Computed properties of KHgSe (C2/m)

KHgSe was built from KHgS (C2/m; itself made from KTlO by substitution) by replacing S by Se.

How was it computed?
We optimised the atoms and lattice with plane-wave PBEsol in VASP, keeping the symmetry. We then ran the hybrid HSE06@PBE (GPAW) on the result. For comparison we relaxed it with the machine-learned potential MACE-MPA-0 and r2SCAN (VASP).

Computing times, on virtual CPUs of a shared Intel Xeon server
Method | k-points | One run
PBEsol (VASP) | 6×4×6 | not given
r2SCAN (VASP) | 6×4×6 | not given
HSE06@PBE (GPAW) | 4×2×4 | 3.4 min on 4 CPUs
MACE-MPA-0 | n/a | under 1 s on 1 CPU
One run is the wall time to compute the 6-atom cell from scratch, at fixed geometry with those k-points, plus any analysis of its bands, orbitals and charges, which differs between methods.

Spin-orbit coupling is left out of the properties listed below, though the crystal holds Hg.

Where are the atoms?
{"space_group": "C2/m (No. 12)", "abc_angstrom": [11.266, 4.445, 7.362], "angles": [90, 100.73, 90], "sites": [["Se", "4i", 0.1807, 0, 0.763], ["K", "4i", 0.1186, 0, 0.306], ["Hg", "4i", 0.3935, 0, 0.0634]]}

What is known of its stability?
At 0 K, PBEsol finds no imaginary vibration at the zone centre.

What does the calculation predict?
Band gap (eV): PBEsol gives 0.65, HSE06@PBE gives 1.26, r2SCAN gives 0.92
Formation energy (eV/atom): PBEsol gives −0.686, MACE-MPA-0 gives −0.683
Volume per atom (Å³): PBEsol gives 30.19, MACE-MPA-0 gives 32.04, r2SCAN gives 31.02
Bulk modulus (GPa): PBEsol gives 26, MACE-MPA-0 gives 23
Harmonic-mean electron mass (m_e): PBEsol gives 0.240
Harmonic-mean hole mass (m_e): PBEsol gives 1.06
Shear modulus (GPa): PBEsol gives 9, MACE-MPA-0 gives 8
Debye temperature from elasticity (K): PBEsol gives 134, MACE-MPA-0 gives 126
Highest TO phonon at Γ (cm⁻¹): PBEsol gives 150, MACE-MPA-0 gives 147

In PBEsol the gap is indirect; the valence edge is mainly Se p; the conduction edge is mainly Hg s and Se p.